Crystal record: K3AlF6 (I4/mmm)

K3AlF6 was built from Cs3TlF6 (I4/mmm) by replacing Tl by Al, then replacing Cs by K.

We optimised the atoms and lattice with plane-wave HSE06 in VASP, keeping the symmetry. We then ran G0W0@HSE06 (VASP) on the result. For comparison we relaxed it with r2SCAN (VASP).

Computing times, on virtual CPUs of a shared Intel Xeon server
Method | k-points | One run
HSE06 (VASP) | 3×3×3 | not given
r2SCAN (VASP) | 5×5×5 | not given
rSCAN (GPAW) | 5×5×5 | 7.1 min on 2 CPUs
r2SCAN0 (VASP) | 3×3×3 | not given
G0W0@HSE06 (VASP) | 3×3×3 | not given
evGW0@PBEsol (VASP) | 3×3×3 | not given
G0W0+BSE (VASP) | 4×4×4 | not given
One run is the wall time to compute the 10-atom cell from scratch, at fixed geometry with those k-points, plus any analysis of its bands, orbitals and charges, which differs between methods. Semilocal runs correct the energies, forces and stresses of HSE06 (VASP) for a coarse k-mesh, and a single run's time leaves them out. The time of a method with +BSE in its name includes its semilocal bands and screening, but not the run whose gap it borrows.

A machine-learned potential finds that this structure, once disturbed, distorts and gains at least 77 meV per atom. The G0W0@HSE06 gap is rough, as its basis and k-mesh aren't fully converged. The HSE06 k-mesh is coarse, which can put its gap about 0.05 eV off.

Property | HSE06 | G0W0@HSE06 | r2SCAN
Band gap (eV) | 7.65 | 10.10 | 6.47
Formation energy (eV/atom) | −3.225 | n/a | −3.368
Volume per atom (Å³) | 17.23 | n/a | 16.58
Harmonic-mean electron mass (m_e) | 0.594 | n/a | 0.590

In HSE06 the gap is direct; the valence edge is mainly F p; the conduction edge is mainly K s and F s. The self-consistent evGW0@PBEsol in the program VASP gives a band gap of 10.06 eV. TASK in the program GPAW has no result, as it didn't converge within the allowed steps. Excitons were added by the Bethe-Salpeter equation (G0W0+BSE, in VASP), on PBEsol bands moved rigidly to the gap of G0W0@HSE06. In tests, such excitons' binding energies lay up to 35% above those of published calculations. The ions are held still. In a polar crystal their screening weakens the real binding, at times severalfold if it is well under 1 eV. The equation's k-mesh and limited bands can put its refractive index 5% off, or 10% near the absorption edge. Too narrow a borrowed gap puts the excitons too low by as much, and an index too high. In G0W0+BSE, the lowest direct exciton's binding energy is 1.71 eV and the mean refractive index at 589 nm is 1.36. The binding energy counts from the smallest direct gap, and that exciton is dark or weak.

At 0 K, the machine-learned potential PET-MAD-S 1.6 finds it unstable, with imaginary vibration at the zone centre (down to 134i cm⁻¹).

The crystal is tetragonal (I4/mmm). Its primitive cell in extended XYZ format, in Å:
10
Lattice="-3.1242 3.1242 4.4123 3.1242 -3.1242 4.4123 3.1242 3.1242 -4.4123" pbc="T T T"
F 0 0 2.531
F 0 0 6.294
F 1.333 3.124 0
F 1.791 0 4.412
F 3.124 1.333 0
F 0 1.791 4.412
K 0 0 0
K 0 3.124 2.206
K 3.124 0 2.206
Al 0 0 4.412

Al has 6 F at 1.79 to 1.88 Å.